Relaxed structures: NbRhCoCu

In NbRhCoCu, every Nb atom was replaced by Ti, Mo, Ta or W. Each began in the structure of NbRhCoCu, and the atoms and the lattice relaxed within its symmetry.

NbRhCoCu (F-43m), relaxed in PBEsol (our DFT code):
{"group": "F-43m", "cell": {"a": 5.94}, "sites": [["Co", "4c", 0.25, 0.25, 0.25], ["Cu", "4b", 0, 0, 0.5], ["Nb", "4a", 0, 0, 0], ["Rh", "4d", 0.25, 0.25, 0.75]]}

NbRhCoCu (F-43m), relaxed in LDA (VASP):
{"group": "F-43m", "cell": {"a": 5.911}, "sites": [["Co", "4c", 0.25, 0.25, 0.25], ["Cu", "4b", 0, 0, 0.5], ["Nb", "4a", 0, 0, 0], ["Rh", "4d", 0.25, 0.25, 0.75]]}

NbRhCoCu (F-43m), relaxed in r2SCAN-L (VASP):
{"group": "F-43m", "cell": {"a": 6.0}, "sites": [["Co", "4c", 0.25, 0.25, 0.25], ["Cu", "4b", 0, 0, 0.5], ["Nb", "4a", 0, 0, 0], ["Rh", "4d", 0.25, 0.25, 0.75]]}

NbRhCoCu (F-43m), relaxed in HSE06 (our DFT code):
{"group": "F-43m", "cell": {"a": 5.956}, "sites": [["Co", "4c", 0.25, 0.25, 0.25], ["Cu", "4b", 0, 0, 0.5], ["Nb", "4a", 0, 0, 0], ["Rh", "4d", 0.25, 0.25, 0.75]]}

TiRhCoCu (F-43m), spin-polarized, unstable to distortion according to a learned potential, relaxed in PBEsol (our DFT code):
{"group": "F-43m", "cell": {"a": 5.849}, "sites": [["Co", "4c", 0.25, 0.25, 0.25], ["Cu", "4b", 0, 0, 0.5], ["Rh", "4d", 0.25, 0.25, 0.75], ["Ti", "4a", 0, 0, 0]]}

TiRhCoCu (F-43m), spin-polarized, unstable to distortion according to a learned potential, relaxed in LDA (VASP):
{"group": "F-43m", "cell": {"a": 5.795}, "sites": [["Co", "4c", 0.25, 0.25, 0.25], ["Cu", "4b", 0, 0, 0.5], ["Rh", "4d", 0.25, 0.25, 0.75], ["Ti", "4a", 0, 0, 0]]}

TiRhCoCu (F-43m), spin-polarized, unstable to distortion according to a learned potential, relaxed in r2SCAN-L (VASP):
{"group": "F-43m", "cell": {"a": 5.928}, "sites": [["Co", "4c", 0.25, 0.25, 0.25], ["Cu", "4b", 0, 0, 0.5], ["Rh", "4d", 0.25, 0.25, 0.75], ["Ti", "4a", 0, 0, 0]]}

MoRhCoCu (F-43m), spin-polarized, not the ground state, unstable to distortion according to a learned potential, relaxed in PBEsol (our DFT code):
{"group": "F-43m", "cell": {"a": 5.883}, "sites": [["Co", "4c", 0.25, 0.25, 0.25], ["Cu", "4b", 0, 0, 0.5], ["Mo", "4a", 0, 0, 0], ["Rh", "4d", 0.25, 0.25, 0.75]]}

MoRhCoCu (F-43m), spin-polarized, not the ground state, unstable to distortion according to a learned potential, relaxed in LDA (VASP) (doubtful):
{"group": "F-43m", "cell": {"a": 5.833}, "sites": [["Co", "4c", 0.25, 0.25, 0.25], ["Cu", "4b", 0, 0, 0.5], ["Mo", "4a", 0, 0, 0], ["Rh", "4d", 0.25, 0.25, 0.75]]}

MoRhCoCu (F-43m), spin-polarized, not the ground state, unstable to distortion according to a learned potential, relaxed in r2SCAN-L (VASP):
{"group": "F-43m", "cell": {"a": 5.96}, "sites": [["Co", "4c", 0.25, 0.25, 0.25], ["Cu", "4b", 0, 0, 0.5], ["Mo", "4a", 0, 0, 0], ["Rh", "4d", 0.25, 0.25, 0.75]]}

MoRhCoCu (F-43m), spin-polarized, not the ground state, unstable to distortion according to a learned potential, relaxed in HSE06 (our DFT code):
{"group": "F-43m", "cell": {"a": 5.96}, "sites": [["Co", "4c", 0.25, 0.25, 0.25], ["Cu", "4b", 0, 0, 0.5], ["Mo", "4a", 0, 0, 0], ["Rh", "4d", 0.25, 0.25, 0.75]]}

TaRhCoCu (F-43m), relaxed in PBEsol (our DFT code):
{"group": "F-43m", "cell": {"a": 5.939}, "sites": [["Co", "4c", 0.25, 0.25, 0.25], ["Cu", "4b", 0, 0, 0.5], ["Rh", "4d", 0.25, 0.25, 0.75], ["Ta", "4a", 0, 0, 0]]}

TaRhCoCu (F-43m), relaxed in LDA (VASP):
{"group": "F-43m", "cell": {"a": 5.898}, "sites": [["Co", "4c", 0.25, 0.25, 0.25], ["Cu", "4b", 0, 0, 0.5], ["Rh", "4d", 0.25, 0.25, 0.75], ["Ta", "4a", 0, 0, 0]]}

TaRhCoCu (F-43m), relaxed in r2SCAN-L (VASP):
{"group": "F-43m", "cell": {"a": 5.997}, "sites": [["Co", "4c", 0.25, 0.25, 0.25], ["Cu", "4b", 0, 0, 0.5], ["Rh", "4d", 0.25, 0.25, 0.75], ["Ta", "4a", 0, 0, 0]]}

TaRhCoCu (F-43m), relaxed in HSE06 (our DFT code):
{"group": "F-43m", "cell": {"a": 5.956}, "sites": [["Co", "4c", 0.25, 0.25, 0.25], ["Cu", "4b", 0, 0, 0.5], ["Rh", "4d", 0.25, 0.25, 0.75], ["Ta", "4a", 0, 0, 0]]}

WRhCoCu (F-43m), spin-polarized, unstable to distortion according to a learned potential, relaxed in LDA (VASP):
{"group": "F-43m", "cell": {"a": 5.838}, "sites": [["Co", "4c", 0.25, 0.25, 0.25], ["Cu", "4b", 0, 0, 0.5], ["Rh", "4d", 0.25, 0.25, 0.75], ["W", "4a", 0, 0, 0]]}

WRhCoCu (F-43m), spin-polarized, unstable to distortion according to a learned potential, relaxed in r2SCAN-L (VASP):
{"group": "F-43m", "cell": {"a": 5.962}, "sites": [["Co", "4c", 0.25, 0.25, 0.25], ["Cu", "4b", 0, 0, 0.5], ["Rh", "4d", 0.25, 0.25, 0.75], ["W", "4a", 0, 0, 0]]}

WRhCoCu (F-43m), spin-polarized, unstable to distortion according to a learned potential, relaxed in HSE06 (our DFT code):
{"group": "F-43m", "cell": {"a": 5.959}, "sites": [["Co", "4c", 0.25, 0.25, 0.25], ["Cu", "4b", 0, 0, 0.5], ["Rh", "4d", 0.25, 0.25, 0.75], ["W", "4a", 0, 0, 0]]}

WRhCoCu (F-43m), held on the lattice of NbRhCoCu, spin-polarized, relaxed in r2SCAN (our DFT code):
{"group": "F-43m", "cell": {"a": 5.968}, "sites": [["Co", "4c", 0.25, 0.25, 0.25], ["Cu", "4b", 0, 0, 0.5], ["Rh", "4d", 0.25, 0.25, 0.75], ["W", "4a", 0, 0, 0]]}

WRhCoCu (F-43m), held on the lattice of NbRhCoCu, spin-polarized, relaxed in PBEsol (our DFT code):
{"group": "F-43m", "cell": {"a": 5.94}, "sites": [["Co", "4c", 0.25, 0.25, 0.25], ["Cu", "4b", 0, 0, 0.5], ["Rh", "4d", 0.25, 0.25, 0.75], ["W", "4a", 0, 0, 0]]}

WRhCoCu (F-43m), held on the lattice of NbRhCoCu, spin-polarized, relaxed in LDA (VASP) (doubtful):
{"group": "F-43m", "cell": {"a": 5.911}, "sites": [["Co", "4c", 0.25, 0.25, 0.25], ["Cu", "4b", 0, 0, 0.5], ["Rh", "4d", 0.25, 0.25, 0.75], ["W", "4a", 0, 0, 0]]}

WRhCoCu (F-43m), held on the lattice of NbRhCoCu, spin-polarized, relaxed in r2SCAN-L (VASP):
{"group": "F-43m", "cell": {"a": 6.0}, "sites": [["Co", "4c", 0.25, 0.25, 0.25], ["Cu", "4b", 0, 0, 0.5], ["Rh", "4d", 0.25, 0.25, 0.75], ["W", "4a", 0, 0, 0]]}

WRhCoCu (F-43m), held on the lattice of NbRhCoCu, spin-polarized, relaxed in HSE06 (our DFT code):
{"group": "F-43m", "cell": {"a": 5.956}, "sites": [["Co", "4c", 0.25, 0.25, 0.25], ["Cu", "4b", 0, 0, 0.5], ["Rh", "4d", 0.25, 0.25, 0.75], ["W", "4a", 0, 0, 0]]}
